Relaxed structures: InAl7As7Sb

One point defect at a time was put into InAl7As7Sb: Al-on-As antisite (site 1 of 7); As vacancy (site 3 of 7); As vacancy (site 7 of 7). The perfect cell has 48 atoms. Its lattice was held, and the atoms relaxed.

InAl7As7Sb (Cm), relaxed in r2SCAN:
{"group": "Cm", "cell": {"a": 13.539, "b": 4.096, "c": 14.21, "beta": 100.04}, "sites": [["Al", "2a", 0.0003, 0.5, 0.7502], ["Al", "2a", 0.0051, 0, 0.5086], ["Al", "2a", 0.2467, 0.5, 0.1101], ["Al", "2a", 0.2482, 0, 0.871], ["Al", "2a", 0.2527, 0.5, 0.63], ["Al", "2a", 0.2588, 0, 0.3911], ["Al", "2a", 0.497, 0.5, 0.9911], ["As", "2a", 0.1821, 0, 0.0223], ["As", "2a", 0.1867, 0.5, 0.7812], ["As", "2a", 0.1905, 0, 0.5405], ["As", "2a", 0.4287, 0.5, 0.1398], ["As", "2a", 0.4345, 0, 0.9016], ["As", "2a", 0.4389, 0.5, 0.6601], ["As", "2a", 0.442, 0, 0.4211], ["In", "2a", 0.4899, 0, 0.2487], ["Sb", "2a", 0.1979, 0.5, 0.2824]]}

A neutral Al-on-As antisite (site 1 of 7) in InAl7As7Sb (Cm), 48-atom cell, spin-polarized, relaxed in r2SCAN:
48
Lattice="-6.7695 -6.1439 0.0041 -6.7695 6.1439 0.0041 2.47 0 -13.9938" pbc="T T T"
Al -4.386 -2.124 -13.888
Al -11.013 0 -13.886
Al -4.386 2.124 -13.888
As -3.649 -4.102 -12.599
Al -3.538 0 -12.628
As -3.649 4.102 -12.599
Al -7.975 -2.072 -12.174
Al -1.091 0 -12.17
Al -7.975 2.072 -12.174
As -0.527 -2.067 -10.905
As -7.433 0 -10.925
As -0.527 2.067 -10.905
Al -4.887 -4.077 -10.465
Al -5.021 0 -10.455
Al -4.887 4.077 -10.465
As -4.275 -2.03 -9.226
As -11.083 0 -9.217
As -4.275 2.03 -9.226
Al -1.829 -2.033 -8.82
Al -8.653 0 -8.792
Al -1.829 2.033 -8.82
As -8.007 -2.052 -7.561
As -8.007 2.052 -7.561
As -1.227 0 -7.549
Al -5.575 -2.044 -7.119
Al 1.195 0 -7.113
Al -5.575 2.044 -7.119
As -4.942 -4.091 -5.897
As -4.942 0 -5.888
As -4.942 4.091 -5.897
Al -9.308 -2.058 -5.477
Al -2.536 0 -5.476
Al -9.308 2.058 -5.477
Sb -8.764 0 -3.967
Sb -1.995 -2.046 -3.939
Sb -1.995 2.046 -3.939
In -6.027 -4.093 -3.492
In -6.044 0 -3.491
In -6.027 4.093 -3.492
As -12.21 0 -1.972
As -5.503 -2.035 -1.939
As -5.503 2.035 -1.939
Al -9.832 0 -1.553
Al -3.108 -2.014 -1.536
Al -3.108 2.014 -1.536
As -9.253 -2.073 -0.334
As -2.345 0 -0.329
As -9.253 2.073 -0.334

A neutral Al-on-As antisite (site 1 of 7) in InAl7As7Sb (Cm), 48-atom cell, spin-polarized, relaxed in PBEsol:
48
Lattice="-6.7604 -6.1395 0.0058 -6.7604 6.1395 0.0058 2.4703 0 -13.9647" pbc="T T T"
Al -10.971 0 -13.864
Al -4.374 -2.142 -13.795
Al -4.374 2.142 -13.795
As -3.641 -4.127 -12.56
Al -3.51 0 -12.63
As -3.641 4.127 -12.56
Al -1.062 0 -12.183
Al -7.966 -2.071 -12.148
Al -7.966 2.071 -12.148
As -0.53 -2.058 -10.893
As -7.445 0 -10.899
As -0.53 2.058 -10.893
Al -5.032 0 -10.51
Al -4.883 -4.079 -10.432
Al -4.883 4.079 -10.432
As -4.272 -2.009 -9.233
As -11.079 0 -9.176
As -4.272 2.009 -9.233
Al -1.833 -2.024 -8.81
Al -8.653 0 -8.765
Al -1.833 2.024 -8.81
As -7.998 -2.056 -7.555
As -7.998 2.056 -7.555
As -1.226 0 -7.531
Al -5.568 -2.034 -7.116
Al 1.19 0 -7.076
Al -5.568 2.034 -7.116
As -4.938 -4.073 -5.878
As -4.936 0 -5.867
As -4.938 4.073 -5.878
Al -9.292 -2.064 -5.468
Al -2.528 0 -5.456
Al -9.292 2.064 -5.468
Sb -8.75 0 -3.967
Sb -1.984 -2.048 -3.923
Sb -1.984 2.048 -3.923
In -6.01 -4.07 -3.466
In -6.038 0 -3.474
In -6.01 4.07 -3.466
As -12.178 0 -1.983
As -5.506 -2.017 -1.903
As -5.506 2.017 -1.903
Al -3.106 -2.013 -1.528
Al -9.8 0 -1.55
Al -3.106 2.013 -1.528
As -2.311 0 -0.351
As -9.233 -2.069 -0.327
As -9.233 2.069 -0.327

A neutral As vacancy (site 3 of 7) in InAl7As7Sb (Cm), 48-atom cell, relaxed in r2SCAN:
47
Lattice="-6.7695 -6.1439 0.0041 -6.7695 6.1439 0.0041 2.47 0 -13.9938" pbc="T T T"
Al -4.306 -2.107 -13.811
Al -11.065 0 -13.814
Al -4.306 2.107 -13.811
As -3.665 0 -12.647
As -3.723 -4.146 -12.449
As -3.723 4.146 -12.449
Al -8.021 -2.074 -12.178
Al -1.225 0 -12.198
Al -8.021 2.074 -12.178
As -7.35 0 -10.976
As -0.612 -2.035 -10.93
As -0.612 2.035 -10.93
Al -4.887 0 -10.517
Al -4.983 -4.215 -10.22
Al -4.983 4.215 -10.22
As -4.341 -2.029 -9.214
As -4.341 2.029 -9.214
Al -1.902 -2.013 -8.847
Al -1.902 2.013 -8.847
Al -8.179 0 -8.72
Al 1.332 0 -7.786
As -1.19 0 -7.62
As -8.007 -2.096 -7.533
As -8.007 2.096 -7.533
Al -5.536 -2.057 -7.069
Al -5.536 2.057 -7.069
As -4.955 -4.224 -6.054
As -4.955 4.224 -6.054
As -4.923 0 -5.836
Al -9.36 -2.032 -5.467
Al -2.483 0 -5.5
Al -9.36 2.032 -5.467
Sb -1.988 -2.056 -3.968
Sb -1.988 2.056 -3.968
Sb -8.745 0 -3.941
In -5.999 -4.136 -3.571
In -5.999 4.136 -3.571
In -6.013 0 -3.404
As -5.485 -2.112 -1.94
As -12.255 0 -1.941
As -5.485 2.112 -1.94
Al -3.087 -2.05 -1.544
Al -9.858 0 -1.533
Al -3.087 2.05 -1.544
As -9.204 -2.052 -0.294
As -2.423 0 -0.319
As -9.204 2.052 -0.294

A neutral As vacancy (site 3 of 7) in InAl7As7Sb (Cm), 48-atom cell, relaxed in PBEsol:
47
Lattice="-6.7604 -6.1395 0.0058 -6.7604 6.1395 0.0058 2.4703 0 -13.9647" pbc="T T T"
Al -4.296 -2.113 -13.775
Al -11.04 0 -13.777
Al -4.296 2.113 -13.775
As -3.653 0 -12.624
As -3.716 -4.145 -12.405
As -3.716 4.145 -12.405
Al -8.004 -2.076 -12.151
Al -1.216 0 -12.167
Al -8.004 2.076 -12.151
As -7.34 0 -10.957
As -0.591 -2.031 -10.904
As -0.591 2.031 -10.904
Al -4.883 0 -10.495
Al -4.959 -4.239 -10.169
Al -4.959 4.239 -10.169
As -4.336 -2.029 -9.194
As -4.336 2.029 -9.194
Al -1.896 -2.008 -8.83
Al -1.896 2.008 -8.83
Al -8.21 0 -8.707
Al 1.351 0 -7.791
As -1.167 0 -7.606
As -8.001 -2.099 -7.517
As -8.001 2.099 -7.517
Al -5.533 -2.051 -7.05
Al -5.533 2.051 -7.05
As -4.96 -4.233 -6.05
As -4.96 4.233 -6.05
As -4.914 0 -5.811
Al -9.355 -2.032 -5.455
Al -2.469 0 -5.492
Al -9.355 2.032 -5.455
Sb -1.987 -2.055 -3.959
Sb -1.987 2.055 -3.959
Sb -8.729 0 -3.936
In -5.991 -4.135 -3.57
In -5.991 4.135 -3.57
In -6.003 0 -3.387
As -5.481 -2.118 -1.938
As -12.242 0 -1.942
As -5.481 2.118 -1.938
Al -3.082 -2.047 -1.54
Al -9.842 0 -1.534
Al -3.082 2.047 -1.54
As -9.19 -2.05 -0.295
As -2.416 0 -0.318
As -9.19 2.05 -0.295

A neutral As vacancy (site 7 of 7) in InAl7As7Sb (Cm), 48-atom cell, relaxed in r2SCAN:
47
Lattice="-6.7695 -6.1439 0.0041 -6.7695 6.1439 0.0041 2.47 0 -13.9938" pbc="T T T"
Al -4.323 -2.016 -13.906
Al -4.323 2.016 -13.906
Al -10.677 0 -13.811
Al -1.087 0 -12.752
As -3.616 0 -12.673
As -3.663 -4.057 -12.606
As -3.663 4.057 -12.606
Al -7.946 -2.052 -12.151
Al -7.946 2.052 -12.151
As -0.607 -1.946 -11.059
As -0.607 1.946 -11.059
As -7.357 0 -10.889
Al -4.961 -4.108 -10.499
Al -4.882 0 -10.527
Al -4.961 4.108 -10.499
As -4.313 -2.051 -9.26
As -4.313 2.051 -9.26
As -11.081 0 -9.231
Al -1.85 -2.01 -8.882
Al -1.85 2.01 -8.882
Al -8.634 0 -8.763
As -8.027 -2.093 -7.551
As -8.027 2.093 -7.551
As -1.255 0 -7.54
Al -5.586 -2.042 -7.128
Al 1.186 0 -7.118
Al -5.586 2.042 -7.128
As -4.95 -4.085 -5.891
As -4.94 0 -5.892
As -4.95 4.085 -5.891
Al -9.317 -2.115 -5.418
Al -2.531 0 -5.41
Al -9.317 2.115 -5.418
Sb -8.753 0 -3.98
Sb -2.062 -2.006 -3.77
Sb -2.062 2.006 -3.77
In -6.071 -4.049 -3.502
In -6.024 0 -3.473
In -6.071 4.049 -3.502
As -12.236 0 -2.03
As -5.449 -2.042 -1.947
As -5.449 2.042 -1.947
Al -9.832 0 -1.564
Al -3.108 -1.89 -1.227
Al -3.108 1.89 -1.227
As -9.217 -2.035 -0.299
As -9.217 2.035 -0.299

A neutral As vacancy (site 7 of 7) in InAl7As7Sb (Cm), 48-atom cell, relaxed in PBEsol:
47
Lattice="-6.7604 -6.1395 0.0058 -6.7604 6.1395 0.0058 2.4703 0 -13.9647" pbc="T T T"
Al -4.312 -2.01 -13.881
Al -4.312 2.01 -13.881
Al -10.745 0 -13.799
Al -1.059 0 -12.738
As -3.665 -4.054 -12.587
As -3.585 0 -12.65
As -3.665 4.054 -12.587
Al -7.941 -2.045 -12.13
Al -7.941 2.045 -12.13
As -0.612 -1.938 -11.051
As -0.612 1.938 -11.051
As -7.342 0 -10.863
Al -4.959 -4.101 -10.48
Al -4.866 0 -10.509
Al -4.959 4.101 -10.48
As -4.306 -2.049 -9.239
As -11.065 0 -9.215
As -4.306 2.049 -9.239
Al -1.845 -2.005 -8.868
Al -1.845 2.005 -8.868
Al -8.622 0 -8.738
As -8.015 -2.097 -7.534
As -1.251 0 -7.521
As -8.015 2.097 -7.534
Al -5.576 -2.036 -7.108
Al 1.189 0 -7.105
Al -5.576 2.036 -7.108
As -4.94 -4.081 -5.875
As -4.928 0 -5.864
As -4.94 4.081 -5.875
Al -9.298 -2.122 -5.398
Al -2.515 0 -5.384
Al -9.298 2.122 -5.398
Sb -8.737 0 -3.969
Sb -2.06 -2.006 -3.736
Sb -2.06 2.006 -3.736
In -6.059 -4.043 -3.497
In -6.012 0 -3.452
In -6.059 4.043 -3.497
As -12.235 0 -2.032
As -5.418 -2.042 -1.942
As -5.418 2.042 -1.942
Al -9.831 0 -1.561
Al -3.079 -1.853 -1.191
Al -3.079 1.853 -1.191
As -9.207 -2.037 -0.305
As -9.207 2.037 -0.305
